Relaxed structures: In4NP3

In In4NP3, one N atom in 4 was replaced by C, O or As. All runs used one cell of 32 atoms, in which the atoms and the lattice relaxed.

In4NP3 (Amm2), relaxed in HISS:
{"group": "Amm2", "cell": {"a": 3.976, "b": 7.995, "c": 11.272}, "sites": [["In", "2a", 0, 0, 0.5206], ["In", "2a", 0, 0, 0.9984], ["In", "4e", 0.5, 0.226, 0.7391], ["N", "2b", 0.5, 0, 0.6262], ["P", "2b", 0.5, 0, 0.1276], ["P", "4d", 0, 0.2467, 0.3745]]}

In4NP3 (Amm2), relaxed in HSE06:
{"group": "Amm2", "cell": {"a": 4.005, "b": 8.05, "c": 11.345}, "sites": [["In", "2a", 0, 0, 0.5204], ["In", "2a", 0, 0, 0.9987], ["In", "4e", 0.5, 0.2258, 0.7391], ["N", "2b", 0.5, 0, 0.6259], ["P", "2b", 0.5, 0, 0.1279], ["P", "4d", 0, 0.2469, 0.3744]]}

C substituting for N in In4NP3 (Amm2), 1 in 4, relaxed in r2SCAN:
{"group": "Imm2", "cell": {"a": 8.083, "b": 15.94, "c": 11.417}, "sites": [["C", "2b", 0, 0.5, 0.6258], ["In", "4c", 0.2232, 0.5, 0.739], ["In", "4c", 0.2245, 0, 0.7389], ["In", "4d", 0, 0.1236, 0.9963], ["In", "4d", 0, 0.1263, 0.5234], ["In", "4d", 0, 0.3747, 0.9972], ["In", "4d", 0, 0.3779, 0.5213], ["In", "8e", 0.2239, 0.2514, 0.738], ["N", "2a", 0, 0, 0.626], ["N", "4d", 0, 0.2507, 0.6254], ["P", "2a", 0, 0, 0.1307], ["P", "2b", 0, 0.5, 0.1283], ["P", "4d", 0, 0.249, 0.128], ["P", "8e", 0.2439, 0.1248, 0.3768], ["P", "8e", 0.2463, 0.3739, 0.3727]]}

C substituting for N in In4NP3 (Amm2), 1 in 4, relaxed in PBEsol:
{"group": "Imm2", "cell": {"a": 8.049, "b": 15.85, "c": 11.365}, "sites": [["C", "2b", 0, 0.5, 0.6256], ["In", "4c", 0.2229, 0.5, 0.7387], ["In", "4c", 0.2243, 0, 0.7389], ["In", "4d", 0, 0.1235, 0.9961], ["In", "4d", 0, 0.1262, 0.5236], ["In", "4d", 0, 0.3747, 0.9969], ["In", "4d", 0, 0.3779, 0.5216], ["In", "8e", 0.2238, 0.2514, 0.738], ["N", "2a", 0, 0, 0.6258], ["N", "4d", 0, 0.2509, 0.625], ["P", "2a", 0, 0, 0.1314], ["P", "2b", 0, 0.5, 0.1287], ["P", "4d", 0, 0.249, 0.1283], ["P", "8e", 0.2434, 0.1246, 0.3767], ["P", "8e", 0.2456, 0.3738, 0.3729]]}

O substituting for N in In4NP3 (Amm2), 1 in 4, relaxed in r2SCAN:
{"group": "Imm2", "cell": {"a": 8.057, "b": 16.222, "c": 11.346}, "sites": [["In", "4c", 0.2276, 0, 0.7394], ["In", "4c", 0.2306, 0.5, 0.7413], ["In", "4d", 0, 0.1223, 0.5228], ["In", "4d", 0, 0.1263, 0.9991], ["In", "4d", 0, 0.3638, 0.5188], ["In", "4d", 0, 0.3754, 0.9976], ["In", "8e", 0.2268, 0.2492, 0.7394], ["N", "2a", 0, 0, 0.6272], ["N", "4d", 0, 0.2466, 0.6265], ["O", "2b", 0, 0.5, 0.6319], ["P", "2a", 0, 0, 0.1242], ["P", "2b", 0, 0.5, 0.1261], ["P", "4d", 0, 0.251, 0.1267], ["P", "8e", 0.2463, 0.1255, 0.3728], ["P", "8e", 0.2467, 0.3753, 0.3743]]}

O substituting for N in In4NP3 (Amm2), 1 in 4, relaxed in PBEsol:
{"group": "Imm2", "cell": {"a": 8.024, "b": 16.137, "c": 11.294}, "sites": [["In", "4c", 0.2273, 0, 0.7394], ["In", "4c", 0.231, 0.5, 0.7413], ["In", "4d", 0, 0.1225, 0.523], ["In", "4d", 0, 0.1265, 0.9988], ["In", "4d", 0, 0.3649, 0.5197], ["In", "4d", 0, 0.3754, 0.9975], ["In", "8e", 0.2267, 0.2491, 0.7394], ["N", "2a", 0, 0, 0.6269], ["N", "4d", 0, 0.2467, 0.6264], ["O", "2b", 0, 0.5, 0.6298], ["P", "2a", 0, 0, 0.1241], ["P", "2b", 0, 0.5, 0.1264], ["P", "4d", 0, 0.251, 0.127], ["P", "8e", 0.2458, 0.1256, 0.3729], ["P", "8e", 0.2461, 0.3754, 0.3743]]}

O substituting for N in In4NP3 (Amm2), 1 in 4, relaxed in HSE06:
{"group": "Imm2", "cell": {"a": 8.041, "b": 16.182, "c": 11.346}, "sites": [["In", "4c", 0.2275, 0, 0.7396], ["In", "4c", 0.23, 0.5, 0.7405], ["In", "4d", 0, 0.1223, 0.5225], ["In", "4d", 0, 0.1262, 0.9997], ["In", "4d", 0, 0.3631, 0.5175], ["In", "4d", 0, 0.3754, 0.9978], ["In", "8e", 0.2264, 0.2497, 0.7394], ["N", "2a", 0, 0, 0.6278], ["N", "4d", 0, 0.2468, 0.6267], ["O", "2b", 0, 0.5, 0.6323], ["P", "2a", 0, 0, 0.1247], ["P", "2b", 0, 0.5, 0.1264], ["P", "4d", 0, 0.251, 0.127], ["P", "8e", 0.2461, 0.1251, 0.3732], ["P", "8e", 0.2477, 0.375, 0.3739]]}

As substituting for N in In4NP3 (Amm2), 1 in 4, relaxed in r2SCAN:
{"group": "Imm2", "cell": {"a": 8.152, "b": 16.246, "c": 11.463}, "sites": [["As", "2b", 0, 0.5, 0.62], ["In", "4c", 0.2273, 0, 0.7396], ["In", "4c", 0.2452, 0, 0.2581], ["In", "4d", 0, 0.1238, 0.5277], ["In", "4d", 0, 0.1259, 0.9986], ["In", "4d", 0, 0.356, 0.5009], ["In", "4d", 0, 0.3753, 0.0005], ["In", "8e", 0.2241, 0.2529, 0.7361], ["N", "2a", 0, 0, 0.6289], ["N", "4d", 0, 0.2478, 0.6238], ["P", "2a", 0, 0, 0.1257], ["P", "2b", 0, 0.5, 0.1283], ["P", "4d", 0, 0.2493, 0.1279], ["P", "8e", 0.2427, 0.1281, 0.3821], ["P", "8e", 0.2461, 0.1282, 0.8676]]}

As substituting for N in In4NP3 (Amm2), 1 in 4, relaxed in PBEsol:
{"group": "Imm2", "cell": {"a": 8.119, "b": 16.171, "c": 11.409}, "sites": [["As", "2b", 0, 0.5, 0.6195], ["In", "4c", 0.2272, 0, 0.7397], ["In", "4c", 0.2453, 0, 0.2583], ["In", "4d", 0, 0.1237, 0.5279], ["In", "4d", 0, 0.126, 0.9988], ["In", "4d", 0, 0.3557, 0.5006], ["In", "4d", 0, 0.3754, 0.0002], ["In", "8e", 0.2239, 0.2529, 0.7359], ["N", "2a", 0, 0, 0.6288], ["N", "4d", 0, 0.2477, 0.6236], ["P", "2a", 0, 0, 0.1258], ["P", "2b", 0, 0.5, 0.1287], ["P", "4d", 0, 0.2496, 0.1283], ["P", "8e", 0.2423, 0.1283, 0.382], ["P", "8e", 0.2462, 0.1282, 0.8677]]}

As substituting for N in In4NP3 (Amm2), 1 in 4, relaxed in r2SCAN+rVV10:
{"group": "Imm2", "cell": {"a": 8.125, "b": 16.185, "c": 11.419}, "sites": [["As", "2b", 0, 0.5, 0.6194], ["In", "4c", 0.2273, 0, 0.7397], ["In", "4c", 0.2455, 0, 0.2582], ["In", "4d", 0, 0.1237, 0.5282], ["In", "4d", 0, 0.1259, 0.9986], ["In", "4d", 0, 0.3558, 0.5005], ["In", "4d", 0, 0.3752, 0.0004], ["In", "8e", 0.2239, 0.2531, 0.7359], ["N", "2a", 0, 0, 0.6288], ["N", "4d", 0, 0.2478, 0.6236], ["P", "2a", 0, 0, 0.1258], ["P", "2b", 0, 0.5, 0.1286], ["P", "4d", 0, 0.2494, 0.1282], ["P", "8e", 0.2423, 0.1282, 0.3823], ["P", "8e", 0.2461, 0.1282, 0.8675]]}

As substituting for N in In4NP3 (Amm2), 1 in 4, relaxed in HISS:
{"group": "Imm2", "cell": {"a": 8.08, "b": 16.106, "c": 11.365}, "sites": [["As", "2b", 0, 0.5, 0.6203], ["In", "4c", 0.2275, 0, 0.7398], ["In", "4c", 0.2447, 0, 0.2581], ["In", "4d", 0, 0.1241, 0.5264], ["In", "4d", 0, 0.1258, 0.9992], ["In", "4d", 0, 0.3562, 0.5001], ["In", "4d", 0, 0.3753, 0.0011], ["In", "8e", 0.2242, 0.2528, 0.7362], ["N", "2a", 0, 0, 0.6288], ["N", "4d", 0, 0.248, 0.6236], ["P", "2a", 0, 0, 0.1258], ["P", "2b", 0, 0.5, 0.1286], ["P", "4d", 0, 0.2494, 0.1279], ["P", "8e", 0.2432, 0.128, 0.3822], ["P", "8e", 0.2455, 0.1282, 0.8677]]}

As substituting for N in In4NP3 (Amm2), 1 in 4, relaxed in HSE06:
{"group": "Imm2", "cell": {"a": 8.132, "b": 16.238, "c": 11.435}, "sites": [["As", "2b", 0, 0.5, 0.6206], ["In", "4c", 0.2279, 0, 0.7397], ["In", "4c", 0.2446, 0, 0.2584], ["In", "4d", 0, 0.124, 0.5274], ["In", "4d", 0, 0.1256, 0.9987], ["In", "4d", 0, 0.356, 0.5011], ["In", "4d", 0, 0.3753, 0], ["In", "8e", 0.2248, 0.2526, 0.7363], ["N", "2a", 0, 0, 0.6293], ["N", "4d", 0, 0.2479, 0.6242], ["P", "2a", 0, 0, 0.1256], ["P", "2b", 0, 0.5, 0.1273], ["P", "4d", 0, 0.2494, 0.1268], ["P", "8e", 0.2421, 0.1281, 0.3821], ["P", "8e", 0.2465, 0.1281, 0.8677]]}
